Relaxed structures: Sr2MgAu4Si3

In Sr2MgAu4Si3, one Si atom in 12 (4-fold site) was replaced by Ni, Ga or Ge. All runs used one cell of 40 atoms, in which the atoms and the lattice relaxed.

Sr2MgAu4Si3 (P-4m2), relaxed in r2SCAN:
{"group": "P-4m2", "cell": {"a": 4.402, "c": 10.614}, "sites": [["Au", "1c", 0.5, 0.5, 0.5], ["Au", "1d", 0, 0, 0.5], ["Au", "2g", 0, 0.5, 0.8616], ["Mg", "1a", 0, 0, 0], ["Si", "1b", 0.5, 0.5, 0], ["Si", "2g", 0, 0.5, 0.6282], ["Sr", "2g", 0, 0.5, 0.2593]]}

Sr2MgAu4Si3 (P-4m2), relaxed in r2SCAN+rVV10:
{"group": "P-4m2", "cell": {"a": 4.381, "c": 10.581}, "sites": [["Au", "1c", 0.5, 0.5, 0.5], ["Au", "1d", 0, 0, 0.5], ["Au", "2g", 0, 0.5, 0.8615], ["Mg", "1a", 0, 0, 0], ["Si", "1b", 0.5, 0.5, 0], ["Si", "2g", 0, 0.5, 0.6285], ["Sr", "2g", 0, 0.5, 0.259]]}

Sr2MgAu4Si3 (P-4m2), relaxed in HSE06:
{"group": "P-4m2", "cell": {"a": 4.409, "c": 10.623}, "sites": [["Au", "1c", 0.5, 0.5, 0.5], ["Au", "1d", 0, 0, 0.5], ["Au", "2g", 0, 0.5, 0.8617], ["Mg", "1a", 0, 0, 0], ["Si", "1b", 0.5, 0.5, 0], ["Si", "2g", 0, 0.5, 0.6281], ["Sr", "2g", 0, 0.5, 0.2596]]}

Ni substituting for Si (4-fold site) in Sr2MgAu4Si3 (P-4m2), 1 in 12, relaxed in r2SCAN:
{"group": "I-4m2", "cell": {"a": 8.817, "c": 21.181}, "sites": [["Au", "2c", 0, 0.5, 0.25], ["Au", "2d", 0, 0.5, 0.75], ["Au", "4e", 0, 0, 0.2524], ["Au", "8h", 0.2478, 0.2522, 0.75], ["Au", "8i", 0, 0.2501, 0.5665], ["Au", "8i", 0, 0.2536, 0.0722], ["Mg", "8g", 0.2418, 0.2418, 0], ["Ni", "2a", 0, 0, 0], ["Si", "2b", 0, 0, 0.5], ["Si", "4f", 0, 0.5, 0.0002], ["Si", "8i", 0, 0.2491, 0.1881], ["Si", "8i", 0, 0.2505, 0.6844], ["Sr", "8i", 0, 0.2486, 0.3714], ["Sr", "8i", 0, 0.249, 0.8701]]}

Ni substituting for Si (4-fold site) in Sr2MgAu4Si3 (P-4m2), 1 in 12, relaxed in PBEsol:
{"group": "I-4m2", "cell": {"a": 8.744, "c": 21.072}, "sites": [["Au", "2c", 0, 0.5, 0.25], ["Au", "2d", 0, 0.5, 0.75], ["Au", "4e", 0, 0, 0.2527], ["Au", "8h", 0.2475, 0.2525, 0.75], ["Au", "8i", 0, 0.2503, 0.5665], ["Au", "8i", 0, 0.2539, 0.073], ["Mg", "8g", 0.2409, 0.2409, 0], ["Ni", "2a", 0, 0, 0], ["Si", "2b", 0, 0, 0.5], ["Si", "4f", 0, 0.5, 0.0006], ["Si", "8i", 0, 0.249, 0.1885], ["Si", "8i", 0, 0.2506, 0.6841], ["Sr", "8i", 0, 0.2485, 0.3718], ["Sr", "8i", 0, 0.2486, 0.8703]]}

Ni substituting for Si (4-fold site) in Sr2MgAu4Si3 (P-4m2), 1 in 12, relaxed in r2SCAN+rVV10:
{"group": "I-4m2", "cell": {"a": 8.771, "c": 21.12}, "sites": [["Au", "2c", 0, 0.5, 0.25], ["Au", "2d", 0, 0.5, 0.75], ["Au", "4e", 0, 0, 0.2523], ["Au", "8h", 0.2478, 0.2522, 0.75], ["Au", "8i", 0, 0.2501, 0.5667], ["Au", "8i", 0, 0.253, 0.0721], ["Mg", "8g", 0.2422, 0.2422, 0], ["Ni", "2a", 0, 0, 0], ["Si", "2b", 0, 0, 0.5], ["Si", "4f", 0, 0.5, 0.0002], ["Si", "8i", 0, 0.2492, 0.1878], ["Si", "8i", 0, 0.2504, 0.6843], ["Sr", "8i", 0, 0.2489, 0.3715], ["Sr", "8i", 0, 0.2489, 0.8703]]}

Ni substituting for Si (4-fold site) in Sr2MgAu4Si3 (P-4m2), 1 in 12, relaxed in HSE06:
{"group": "I-4m2", "cell": {"a": 8.835, "c": 21.221}, "sites": [["Au", "2c", 0, 0.5, 0.25], ["Au", "2d", 0, 0.5, 0.75], ["Au", "4e", 0, 0, 0.2526], ["Au", "8h", 0.2472, 0.2528, 0.75], ["Au", "8i", 0, 0.2499, 0.5657], ["Au", "8i", 0, 0.2591, 0.0736], ["Mg", "8g", 0.239, 0.239, 0], ["Ni", "2a", 0, 0, 0], ["Si", "2b", 0, 0, 0.5], ["Si", "4f", 0, 0.5, 0.0002], ["Si", "8i", 0, 0.2486, 0.1889], ["Si", "8i", 0, 0.2504, 0.6842], ["Sr", "8i", 0, 0.2466, 0.371], ["Sr", "8i", 0, 0.2488, 0.8696]]}

Ga substituting for Si (4-fold site) in Sr2MgAu4Si3 (P-4m2), 1 in 12, relaxed in r2SCAN:
{"group": "I-4m2", "cell": {"a": 8.83, "c": 21.217}, "sites": [["Au", "2c", 0, 0.5, 0.25], ["Au", "2d", 0, 0.5, 0.75], ["Au", "4e", 0, 0, 0.2502], ["Au", "8h", 0.2495, 0.2505, 0.75], ["Au", "8i", 0, 0.25, 0.5688], ["Au", "8i", 0, 0.2581, 0.0707], ["Ga", "2a", 0, 0, 0], ["Mg", "8g", 0.2486, 0.2486, 0], ["Si", "2b", 0, 0, 0.5], ["Si", "4f", 0, 0.5, 0.5003], ["Si", "8i", 0, 0.2487, 0.1865], ["Si", "8i", 0, 0.2499, 0.6858], ["Sr", "8i", 0, 0.2482, 0.3701], ["Sr", "8i", 0, 0.2505, 0.87]]}

Ga substituting for Si (4-fold site) in Sr2MgAu4Si3 (P-4m2), 1 in 12, relaxed in PBEsol:
{"group": "I-4m2", "cell": {"a": 8.763, "c": 21.096}, "sites": [["Au", "2c", 0, 0.5, 0.25], ["Au", "2d", 0, 0.5, 0.75], ["Au", "4e", 0, 0, 0.2503], ["Au", "8h", 0.2494, 0.2506, 0.75], ["Au", "8i", 0, 0.2501, 0.569], ["Au", "8i", 0, 0.2587, 0.0711], ["Ga", "2a", 0, 0, 0], ["Mg", "8g", 0.2484, 0.2484, 0], ["Si", "2b", 0, 0, 0.5], ["Si", "4f", 0, 0.5, 0.5004], ["Si", "8i", 0, 0.2488, 0.1868], ["Si", "8i", 0, 0.25, 0.6858], ["Sr", "8i", 0, 0.248, 0.3704], ["Sr", "8i", 0, 0.2503, 0.8701]]}

Ga substituting for Si (4-fold site) in Sr2MgAu4Si3 (P-4m2), 1 in 12, relaxed in r2SCAN+rVV10:
{"group": "I-4m2", "cell": {"a": 8.787, "c": 21.146}, "sites": [["Au", "2c", 0, 0.5, 0.25], ["Au", "2d", 0, 0.5, 0.75], ["Au", "4e", 0, 0, 0.2502], ["Au", "8h", 0.2494, 0.2506, 0.75], ["Au", "8i", 0, 0.2499, 0.5687], ["Au", "8i", 0, 0.2578, 0.0707], ["Ga", "2a", 0, 0, 0], ["Mg", "8g", 0.2485, 0.2485, 0], ["Si", "2b", 0, 0, 0.5], ["Si", "4f", 0, 0.5, 0.5003], ["Si", "8i", 0, 0.2488, 0.1864], ["Si", "8i", 0, 0.2499, 0.6856], ["Sr", "8i", 0, 0.2483, 0.3703], ["Sr", "8i", 0, 0.2504, 0.8702]]}

Ga substituting for Si (4-fold site) in Sr2MgAu4Si3 (P-4m2), 1 in 12, relaxed in HSE06:
{"group": "I-4m2", "cell": {"a": 8.846, "c": 21.238}, "sites": [["Au", "2c", 0, 0.5, 0.25], ["Au", "2d", 0, 0.5, 0.75], ["Au", "4e", 0, 0, 0.2502], ["Au", "8h", 0.2497, 0.2502, 0.75], ["Au", "8i", 0, 0.2499, 0.5687], ["Au", "8i", 0, 0.2591, 0.0707], ["Ga", "2a", 0, 0, 0], ["Mg", "8g", 0.2486, 0.2486, 0], ["Si", "2b", 0, 0, 0.5], ["Si", "4f", 0, 0.5, 0.5005], ["Si", "8i", 0, 0.2482, 0.1865], ["Si", "8i", 0, 0.2497, 0.6859], ["Sr", "8i", 0, 0.2479, 0.3699], ["Sr", "8i", 0, 0.251, 0.8696]]}

Ge substituting for Si (4-fold site) in Sr2MgAu4Si3 (P-4m2), 1 in 12, relaxed in r2SCAN:
{"group": "I-4m2", "cell": {"a": 8.81, "c": 21.291}, "sites": [["Au", "2c", 0, 0.5, 0.25], ["Au", "2d", 0, 0.5, 0.75], ["Au", "4e", 0, 0, 0.2498], ["Au", "8h", 0.2494, 0.2506, 0.75], ["Au", "8i", 0, 0.25, 0.5691], ["Au", "8i", 0, 0.259, 0.0712], ["Ge", "2a", 0, 0, 0], ["Mg", "8g", 0.249, 0.249, 0], ["Si", "2b", 0, 0, 0.5], ["Si", "4f", 0, 0.5, 0.5003], ["Si", "8i", 0, 0.2499, 0.1867], ["Si", "8i", 0, 0.2504, 0.6858], ["Sr", "8i", 0, 0.2481, 0.3699], ["Sr", "8i", 0, 0.2495, 0.8702]]}

Ge substituting for Si (4-fold site) in Sr2MgAu4Si3 (P-4m2), 1 in 12, relaxed in PBEsol:
{"group": "I-4m2", "cell": {"a": 8.746, "c": 21.16}, "sites": [["Au", "2c", 0, 0.5, 0.25], ["Au", "2d", 0, 0.5, 0.75], ["Au", "4e", 0, 0, 0.2499], ["Au", "8h", 0.2494, 0.2506, 0.75], ["Au", "8i", 0, 0.25, 0.5693], ["Au", "8i", 0, 0.2588, 0.0714], ["Ge", "2a", 0, 0, 0], ["Mg", "8g", 0.249, 0.249, 0], ["Si", "2b", 0, 0, 0.5], ["Si", "4f", 0, 0.5, 0.5004], ["Si", "8i", 0, 0.2498, 0.1868], ["Si", "8i", 0, 0.2503, 0.6858], ["Sr", "8i", 0, 0.2482, 0.3701], ["Sr", "8i", 0, 0.2496, 0.8703]]}

Ge substituting for Si (4-fold site) in Sr2MgAu4Si3 (P-4m2), 1 in 12, relaxed in r2SCAN+rVV10:
{"group": "I-4m2", "cell": {"a": 8.768, "c": 21.22}, "sites": [["Au", "2c", 0, 0.5, 0.25], ["Au", "2d", 0, 0.5, 0.75], ["Au", "4e", 0, 0, 0.2498], ["Au", "8h", 0.2493, 0.2507, 0.75], ["Au", "8i", 0, 0.2499, 0.569], ["Au", "8i", 0, 0.2588, 0.0712], ["Ge", "2a", 0, 0, 0], ["Mg", "8g", 0.2489, 0.2489, 0], ["Si", "2b", 0, 0, 0.5], ["Si", "4f", 0, 0.5, 0.5004], ["Si", "8i", 0, 0.2499, 0.1866], ["Si", "8i", 0, 0.2504, 0.6856], ["Sr", "8i", 0, 0.2483, 0.3701], ["Sr", "8i", 0, 0.2494, 0.8704]]}

Ge substituting for Si (4-fold site) in Sr2MgAu4Si3 (P-4m2), 1 in 12, relaxed in HSE06:
{"group": "I-4m2", "cell": {"a": 8.824, "c": 21.311}, "sites": [["Au", "2c", 0, 0.5, 0.25], ["Au", "2d", 0, 0.5, 0.75], ["Au", "4e", 0, 0, 0.2498], ["Au", "8h", 0.2495, 0.2505, 0.75], ["Au", "8i", 0, 0.25, 0.569], ["Au", "8i", 0, 0.2586, 0.0711], ["Ge", "2a", 0, 0, 0], ["Mg", "8g", 0.249, 0.249, 0], ["Si", "2b", 0, 0, 0.5], ["Si", "4f", 0, 0.5, 0.5003], ["Si", "8i", 0, 0.2498, 0.1867], ["Si", "8i", 0, 0.2504, 0.6859], ["Sr", "8i", 0, 0.2481, 0.3698], ["Sr", "8i", 0, 0.2498, 0.87]]}
